Relaxed structures: V3Ge

In V3Ge, one Ge atom in 8 was replaced by As, Sn or Sb. All runs used one cell of 32 atoms, in which the atoms and the lattice relaxed.

V3Ge (Pm-3n), relaxed in BEEF-vdW (VASP):
{"group": "Pm-3n", "cell": {"a": 4.763}, "sites": [["Ge", "2a", 0, 0, 0], ["V", "6c", 0, 0.5, 0.25]]}

V3Ge (Pm-3n), relaxed in r2SCAN+SOC (our DFT code):
{"group": "Pm-3n", "cell": {"a": 4.736}, "sites": [["Ge", "2a", 0, 0, 0], ["V", "6c", 0, 0.5, 0.25]]}

V3Ge (Pm-3n), relaxed in HSE12s (our DFT code):
{"group": "Pm-3n", "cell": {"a": 4.71}, "sites": [["Ge", "2a", 0, 0, 0], ["V", "6c", 0, 0.5, 0.25]]}

As substituting for Ge in V3Ge (Pm-3n), 1 in 8, relaxed in r2SCAN (our DFT code):
{"group": "Im-3", "cell": {"a": 9.465}, "sites": [["As", "2a", 0, 0, 0], ["Ge", "6b", 0, 0, 0.5], ["Ge", "8c", 0.25, 0.25, 0.25], ["V", "24g", 0, 0.2491, 0.125], ["V", "24g", 0, 0.2503, 0.3754]]}

As substituting for Ge in V3Ge (Pm-3n), 1 in 8, relaxed in PBEsol (our DFT code):
{"group": "Im-3", "cell": {"a": 9.402}, "sites": [["As", "2a", 0, 0, 0], ["Ge", "6b", 0, 0, 0.5], ["Ge", "8c", 0.25, 0.25, 0.25], ["V", "24g", 0, 0.2489, 0.1247], ["V", "24g", 0, 0.2504, 0.3759]]}

As substituting for Ge in V3Ge (Pm-3n), 1 in 8, relaxed in BEEF-vdW (VASP):
{"group": "Im-3", "cell": {"a": 9.519}, "sites": [["As", "2a", 0, 0, 0], ["Ge", "6b", 0, 0, 0.5], ["Ge", "8c", 0.25, 0.25, 0.25], ["V", "24g", 0, 0.249, 0.1251], ["V", "24g", 0, 0.2504, 0.3755]]}

As substituting for Ge in V3Ge (Pm-3n), 1 in 8, relaxed in r2SCAN+SOC (our DFT code):
{"group": "Im-3", "cell": {"a": 9.464}, "sites": [["As", "2a", 0, 0, 0], ["Ge", "6b", 0, 0, 0.5], ["Ge", "8c", 0.25, 0.25, 0.25], ["V", "24g", 0, 0.2492, 0.1252], ["V", "24g", 0, 0.2504, 0.3754]]}

As substituting for Ge in V3Ge (Pm-3n), 1 in 8, relaxed in HSE06 (our DFT code):
{"group": "Im-3", "cell": {"a": 9.425}, "sites": [["As", "2a", 0, 0, 0], ["Ge", "6b", 0, 0, 0.5], ["Ge", "8c", 0.25, 0.25, 0.25], ["V", "24g", 0, 0.2488, 0.1248], ["V", "24g", 0, 0.2505, 0.3756]]}

As substituting for Ge in V3Ge (Pm-3n), 1 in 8, relaxed in HSE12s (our DFT code):
{"group": "Im-3", "cell": {"a": 9.409}, "sites": [["As", "2a", 0, 0, 0], ["Ge", "6b", 0, 0, 0.5], ["Ge", "8c", 0.25, 0.25, 0.25], ["V", "24g", 0, 0.2489, 0.1251], ["V", "24g", 0, 0.2504, 0.3752]]}

Sn substituting for Ge in V3Ge (Pm-3n), 1 in 8, relaxed in r2SCAN (our DFT code):
{"group": "Im-3", "cell": {"a": 9.525}, "sites": [["Ge", "6b", 0, 0, 0.5], ["Ge", "8c", 0.25, 0.25, 0.25], ["Sn", "2a", 0, 0, 0], ["V", "24g", 0, 0.249, 0.3752], ["V", "24g", 0, 0.2583, 0.1271]]}

Sn substituting for Ge in V3Ge (Pm-3n), 1 in 8, relaxed in PBEsol (our DFT code):
{"group": "Im-3", "cell": {"a": 9.46}, "sites": [["Ge", "6b", 0, 0, 0.5], ["Ge", "8c", 0.25, 0.25, 0.25], ["Sn", "2a", 0, 0, 0], ["V", "24g", 0, 0.2491, 0.3745], ["V", "24g", 0, 0.2581, 0.1277]]}

Sn substituting for Ge in V3Ge (Pm-3n), 1 in 8, relaxed in BEEF-vdW (VASP):
{"group": "Im-3", "cell": {"a": 9.579}, "sites": [["Ge", "6b", 0, 0, 0.5], ["Ge", "8c", 0.25, 0.25, 0.25], ["Sn", "2a", 0, 0, 0], ["V", "24g", 0, 0.249, 0.3751], ["V", "24g", 0, 0.2584, 0.1271]]}

Sn substituting for Ge in V3Ge (Pm-3n), 1 in 8, relaxed in r2SCAN+SOC (our DFT code):
{"group": "Im-3", "cell": {"a": 9.523}, "sites": [["Ge", "6b", 0, 0, 0.5], ["Ge", "8c", 0.25, 0.25, 0.25], ["Sn", "2a", 0, 0, 0], ["V", "24g", 0, 0.2491, 0.3753], ["V", "24g", 0, 0.2581, 0.127]]}

Sn substituting for Ge in V3Ge (Pm-3n), 1 in 8, relaxed in HSE06 (our DFT code):
{"group": "Im-3", "cell": {"a": 9.484}, "sites": [["Ge", "6b", 0, 0, 0.5], ["Ge", "8c", 0.25, 0.25, 0.25], ["Sn", "2a", 0, 0, 0], ["V", "24g", 0, 0.2486, 0.3746], ["V", "24g", 0, 0.2597, 0.1263]]}

Sn substituting for Ge in V3Ge (Pm-3n), 1 in 8, relaxed in HSE12s (our DFT code):
{"group": "Im-3", "cell": {"a": 9.468}, "sites": [["Ge", "6b", 0, 0, 0.5], ["Ge", "8c", 0.25, 0.25, 0.25], ["Sn", "2a", 0, 0, 0], ["V", "24g", 0, 0.2489, 0.3751], ["V", "24g", 0, 0.2593, 0.1265]]}

Sb substituting for Ge in V3Ge (Pm-3n), 1 in 8, relaxed in r2SCAN (our DFT code):
{"group": "Im-3", "cell": {"a": 9.518}, "sites": [["Ge", "6b", 0, 0, 0.5], ["Ge", "8c", 0.25, 0.25, 0.25], ["Sb", "2a", 0, 0, 0], ["V", "24g", 0, 0.2497, 0.3756], ["V", "24g", 0, 0.2567, 0.1273]]}

Sb substituting for Ge in V3Ge (Pm-3n), 1 in 8, relaxed in PBEsol (our DFT code):
{"group": "Im-3", "cell": {"a": 9.454}, "sites": [["Ge", "6b", 0, 0, 0.5], ["Ge", "8c", 0.25, 0.25, 0.25], ["Sb", "2a", 0, 0, 0], ["V", "24g", 0, 0.2497, 0.3752], ["V", "24g", 0, 0.2566, 0.1277]]}

Sb substituting for Ge in V3Ge (Pm-3n), 1 in 8, relaxed in BEEF-vdW (VASP):
{"group": "Im-3", "cell": {"a": 9.571}, "sites": [["Ge", "6b", 0, 0, 0.5], ["Ge", "8c", 0.25, 0.25, 0.25], ["Sb", "2a", 0, 0, 0], ["V", "24g", 0, 0.2496, 0.3756], ["V", "24g", 0, 0.2566, 0.1272]]}

Sb substituting for Ge in V3Ge (Pm-3n), 1 in 8, relaxed in r2SCAN+SOC (our DFT code):
{"group": "Im-3", "cell": {"a": 9.517}, "sites": [["Ge", "6b", 0, 0, 0.5], ["Ge", "8c", 0.25, 0.25, 0.25], ["Sb", "2a", 0, 0, 0], ["V", "24g", 0, 0.2497, 0.3757], ["V", "24g", 0, 0.2566, 0.1273]]}

Sb substituting for Ge in V3Ge (Pm-3n), 1 in 8, relaxed in HSE06 (our DFT code):
{"group": "Im-3", "cell": {"a": 9.477}, "sites": [["Ge", "6b", 0, 0, 0.5], ["Ge", "8c", 0.25, 0.25, 0.25], ["Sb", "2a", 0, 0, 0], ["V", "24g", 0, 0.25, 0.3753], ["V", "24g", 0, 0.2568, 0.127]]}
